Relaxed structures: BaSrMo2O6

In BaSrMo2O6, every Mo atom was replaced by Ti, V, Cr or W. Each began in the structure of BaSrMo2O6, and the atoms and the lattice relaxed within its symmetry.

BaSrMo2O6 (Fm-3m), unstable to distortion according to a learned potential, relaxed in PBEsol (VASP):
{"group": "Fm-3m", "cell": {"a": 7.98}, "sites": [["Ba", "4b", 0, 0, 0.5], ["Mo", "8c", 0.25, 0.25, 0.25], ["O", "24d", 0, 0.25, 0.25], ["Sr", "4a", 0, 0, 0]]}

BaSrCr2O6 (Fm-3m), held on the lattice of BaSrMo2O6, spin-polarized, relaxed in PBEsol (VASP):
{"group": "Fm-3m", "cell": {"a": 7.98}, "sites": [["Ba", "4b", 0, 0, 0.5], ["Cr", "8c", 0.25, 0.25, 0.25], ["O", "24d", 0, 0.25, 0.25], ["Sr", "4a", 0, 0, 0]]}
